Relaxed structures: TaNb2CN2

In TaNb2CN2, one Nb atom in 8 (next to 6 N) was replaced by Mo, W or Bi. All runs used one cell of 24 atoms, in which the atoms and the lattice relaxed.

TaNb2CN2 (P3m1), relaxed in r2SCAN (VASP):
{"group": "P3m1", "cell": {"a": 2.983, "c": 8.601}, "sites": [["C", "1b", "1/3", "2/3", 0.9993], ["N", "1b", "1/3", "2/3", 0.3368], ["N", "1b", "1/3", "2/3", 0.6643], ["Nb", "1c", "2/3", "1/3", 0.1649], ["Nb", "1c", "2/3", "1/3", 0.4995], ["Ta", "1c", "2/3", "1/3", 0.8353]]}

Mo substituting for Nb (next to 6 N) in TaNb2CN2 (P3m1), 1 in 8, relaxed in r2SCAN (VASP):
{"group": "P3m1", "cell": {"a": 5.946, "c": 8.606}, "sites": [["C", "1b", "1/3", "2/3", 0.9993], ["C", "3d", 0.3322, 0.1661, 0.9992], ["Mo", "1a", 0, 0, 0.4997], ["N", "1b", "1/3", "2/3", 0.3378], ["N", "1b", "1/3", "2/3", 0.6633], ["N", "3d", 0.3327, 0.1663, 0.3398], ["N", "3d", 0.333, 0.1665, 0.6615], ["Nb", "1a", 0, 0, 0.1654], ["Nb", "3d", 0.0009, 0.5005, 0.1646], ["Nb", "3d", 0.5007, 0.0015, 0.4995], ["Ta", "1a", 0, 0, 0.8346], ["Ta", "3d", 0.0008, 0.5004, 0.8354]]}

Mo substituting for Nb (next to 6 N) in TaNb2CN2 (P3m1), 1 in 8, relaxed in PBEsol (VASP):
{"group": "P3m1", "cell": {"a": 5.906, "c": 8.555}, "sites": [["C", "1b", "1/3", "2/3", 0.9997], ["C", "3d", 0.3322, 0.1661, 0.9996], ["Mo", "1a", 0, 0, 0.4995], ["N", "1b", "1/3", "2/3", 0.3375], ["N", "1b", "1/3", "2/3", 0.6631], ["N", "3d", 0.3321, 0.1661, 0.3395], ["N", "3d", 0.3324, 0.1662, 0.6613], ["Nb", "1a", 0, 0, 0.166], ["Nb", "3d", 0.0009, 0.5004, 0.1654], ["Nb", "3d", 0.5005, 0.001, 0.4994], ["Ta", "1a", 0, 0, 0.8341], ["Ta", "3d", 0.0008, 0.5004, 0.8348]]}

W substituting for Nb (next to 6 N) in TaNb2CN2 (P3m1), 1 in 8, relaxed in r2SCAN (VASP):
{"group": "P3m1", "cell": {"a": 5.945, "c": 8.612}, "sites": [["C", "1b", "1/3", "2/3", 0.9993], ["C", "3d", 0.3326, 0.1663, 0.9992], ["N", "1b", "1/3", "2/3", 0.3373], ["N", "1b", "1/3", "2/3", 0.6638], ["N", "3d", 0.3296, 0.1648, 0.3403], ["N", "3d", 0.33, 0.165, 0.661], ["Nb", "1a", 0, 0, 0.1647], ["Nb", "3d", 0.001, 0.5005, 0.1646], ["Nb", "3d", 0.5, 0, 0.4995], ["Ta", "1a", 0, 0, 0.8353], ["Ta", "3d", 0.0009, 0.5004, 0.8354], ["W", "1a", 0, 0, 0.4996]]}

W substituting for Nb (next to 6 N) in TaNb2CN2 (P3m1), 1 in 8, relaxed in PBEsol (VASP):
{"group": "P3m1", "cell": {"a": 5.905, "c": 8.564}, "sites": [["C", "1b", "1/3", "2/3", 0.9997], ["C", "3d", 0.3327, 0.1663, 0.9996], ["N", "1b", "1/3", "2/3", 0.3371], ["N", "1b", "1/3", "2/3", 0.6635], ["N", "3d", 0.3296, 0.1648, 0.3398], ["N", "3d", 0.33, 0.165, 0.6609], ["Nb", "1a", 0, 0, 0.1653], ["Nb", "3d", 0.0002, 0.5001, 0.4994], ["Nb", "3d", 0.0009, 0.5005, 0.1654], ["Ta", "1a", 0, 0, 0.8349], ["Ta", "3d", 0.0008, 0.5004, 0.8348], ["W", "1a", 0, 0, 0.4995]]}

Bi substituting for Nb (next to 6 N) in TaNb2CN2 (P3m1), 1 in 8, relaxed in r2SCAN (VASP):
{"group": "P3m1", "cell": {"a": 6.041, "c": 8.696}, "sites": [["Bi", "1a", 0, 0, 0.4987], ["C", "1b", "1/3", "2/3", 0.9993], ["C", "3d", 0.3342, 0.1671, 0.9988], ["N", "1b", "1/3", "2/3", 0.3403], ["N", "1b", "1/3", "2/3", 0.6615], ["N", "3d", 0.3604, 0.1802, 0.6801], ["N", "3d", 0.3607, 0.1803, 0.3213], ["Nb", "1a", 0, 0, 0.1604], ["Nb", "3d", 0.0009, 0.5004, 0.1635], ["Nb", "3d", 0.5012, 0.0024, 0.4995], ["Ta", "1a", 0, 0, 0.8399], ["Ta", "3d", 0.0037, 0.5018, 0.8367]]}

Bi substituting for Nb (next to 6 N) in TaNb2CN2 (P3m1), 1 in 8, relaxed in PBEsol (VASP):
{"group": "P3m1", "cell": {"a": 6.001, "c": 8.645}, "sites": [["Bi", "1a", 0, 0, 0.4985], ["C", "1b", "1/3", "2/3", 0.9997], ["C", "3d", 0.3342, 0.1671, 0.9994], ["N", "1b", "1/3", "2/3", 0.3397], ["N", "1b", "1/3", "2/3", 0.6616], ["N", "3d", 0.3606, 0.1803, 0.6793], ["N", "3d", 0.3615, 0.1807, 0.3214], ["Nb", "1a", 0, 0, 0.1614], ["Nb", "3d", 0.0006, 0.5003, 0.1641], ["Nb", "3d", 0.501, 0.002, 0.4995], ["Ta", "1a", 0, 0, 0.8389], ["Ta", "3d", 0.0023, 0.5012, 0.8363]]}
